Relaxed structures: AuCuSn2

Films of AuCuSn2 with (010) faces were cut to different thicknesses. Each has the bulk's composition, and bare surfaces. Indices refer to the conventional cell of the ordered crystal (Imm2). On the hexagonal axes of the simpler crystal in which Cu and Au aren't told apart, (010) is of the type {0001}. The in-plane lattice was held at the bulk's, and all atoms relaxed.

The (010) surface of AuCuSn2 (Imm2), 5.3 Å film, relaxed in PBEsol (VASP):
8
Lattice="7.2993 0 0 0 4.2719 0 0 0 18.0182" pbc="T T F"
Sn 6.197 2.136 6.651
Au 3.599 2.136 7.577
Cu 7.289 0 7.802
Sn 4.83 0 9.009
Sn 1.147 2.136 9.009
Cu 7.289 0 10.216
Au 3.599 2.136 10.441
Sn 6.197 2.136 11.367

The (010) surface of AuCuSn2 (Imm2), 15.8 Å film, relaxed in PBEsol (VASP):
24
Lattice="7.2993 0 0 0 4.2719 0 0 0 28.5442" pbc="T T F"
Sn 6.262 2.136 6.545
Au 3.742 2.136 7.638
Cu 7.29 0 7.775
Sn 1.161 2.136 8.845
Sn 4.931 0 8.941
Cu 0.134 0 10.243
Au 3.51 2.136 10.449
Sn 6.123 2.136 11.404
Sn 2.4 0 11.789
Au 7.138 0 12.877
Cu 3.637 2.136 13.043
Sn 4.688 0 14.272
Sn 1.197 2.136 14.272
Cu 3.637 2.136 15.501
Au 7.138 0 15.668
Sn 2.4 0 16.755
Sn 6.123 2.136 17.14
Au 3.51 2.136 18.095
Cu 0.134 0 18.301
Sn 4.931 0 19.603
Sn 1.161 2.136 19.699
Cu 7.29 0 20.769
Au 3.742 2.136 20.906
Sn 6.262 2.136 22
